Relaxed structures: InAlO3

The amount of Sn in InAlO3 was varied, by putting it in place of one In atom in cells of 40 and 20 atoms. In each cell the atoms and the lattice relaxed.

Sn substituting for In in InAlO3 (R32), 12.5% Sn, relaxed in LDA (VASP):
{"group": "R3", "cell": {"a": 10.342, "c": 13.503}, "sites": [["Al", "3a", 0, 0, 0.1028], ["Al", "3a", 0, 0, 0.8967], ["Al", "9b", 0.0003, 0.5002, 0.8958], ["Al", "9b", 0.1664, 0.8312, 0.4368], ["In", "3a", 0, 0, 0.6173], ["In", "9b", 0.0001, 0.4998, 0.6072], ["In", "9b", 0.1666, 0.3356, 0.7246], ["O", "9b", 0.0001, 0.3669, 0.999], ["O", "9b", 0.0009, 0.8663, 0.9994], ["O", "9b", 0.001, 0.1665, 0.4995], ["O", "9b", 0.0025, 0.668, 0.1665], ["O", "9b", 0.0033, 0.1673, 0.1662], ["O", "9b", 0.0298, 0.8369, 0.3352], ["O", "9b", 0.1622, 0.6987, 0.3327], ["O", "9b", 0.1665, 0.0029, 0.8322], ["Sn", "3a", 0, 0, 0.3979]]}

Sn substituting for In in InAlO3 (R32), 25% Sn, relaxed in LDA (VASP):
20
Lattice="-2.5937 4.4924 0 2.5937 4.4924 0 -2.5937 1.4975 -9.0098" pbc="T T T"
O -3.791 5.998 -9.002
O -0.705 7.195 -9.002
O -3.285 9.269 -9.002
In -2.594 4.492 -8.242
Al 0 5.99 -7.615
O -1.718 2.976 -6.763
O -1.718 6.01 -6.763
O -1.752 8.985 -6.763
Al -2.594 7.487 -5.929
In -2.594 4.492 -5.327
O -0.711 4.186 -4.505
O -3.27 6.276 -4.505
O -1.207 7.507 -4.505
Sn 0 5.99 -3.74
Al 0 2.995 -3.086
O -1.701 3.026 -2.232
O 0.877 4.453 -2.232
O -1.77 5.999 -2.232
Al -2.594 4.492 -1.375
In 0 5.99 -0.79
